PbSiGe18 (Pm)

This crystal was built from SnGe9 (R3m; itself made from Ge by substitution) by replacing Sn by Si, then replacing 50% of the Si by Pb in an ordered pattern.

We optimised the atoms and lattice with plane-wave PBEsol, keeping the symmetry. For comparison we relaxed it with the machine-learned potential PET-MAD-S 1.6.

Computing times, on virtual CPUs of a shared Intel Xeon (Granite Rapids) server
Method | k-points | One run
PBEsol | 9×5×2 | 3.9 min on 4 CPUs
r2SCAN | 9×5×2 | 6.3 min on 2 CPUs
PET-MAD-S 1.6 | n/a | under 1 s on 1 CPU
One run is the wall time to compute the 20-atom cell from scratch, at fixed geometry with those k-points, plus any analysis of its bands, orbitals and charges, which differs between methods.

The crystal is monoclinic (Pm). Its primitive cell in POSCAR format:
PbSiGe18
1.0
-3.5 0.0004 -2.0207
3.5121 0.0087 -6.0831
-1.1833 -16.5289 2.0462
Ge Pb Si
18 1 1
Direct
0 0.005 0.9943
0.5 0.4945 0.9984
0.5 0.8458 0.0371
0 0.3526 0.0527
0 0.7276 0.2586
0.5 0.274 0.2524
0 0.7967 0.4062
0.5 0.3049 0.4012
0 0.1502 0.4485
0.5 0.6497 0.4564
0 0.2007 0.5983
0.5 0.6998 0.6045
0.5 0.0507 0.6473
0 0.5485 0.6526
0.5 0.1 0.7958
0 0.5995 0.802
0 0.9526 0.8453
0.5 0.4456 0.8494
0.5 0.9011 0.1984
0 0.4004 0.2006

Si has 4 Ge at 2.36 to 2.44 Å.

At 0 K, PET-MAD-S 1.6 finds no imaginary vibration in a supercell of 40 atoms. In PBEsol it is unstable against its elements.

Formation energy (eV/atom): PBEsol gives 0.049, PET-MAD-S 1.6 gives 0.045
Volume per atom (Å³): PBEsol gives 23.46, PET-MAD-S 1.6 gives 23.69
Bulk modulus (GPa): PET-MAD-S 1.6 gives 59

It has no band gap in PBEsol. The tight-binding model GFN1-xTB has no result, as it failed a test of convergence.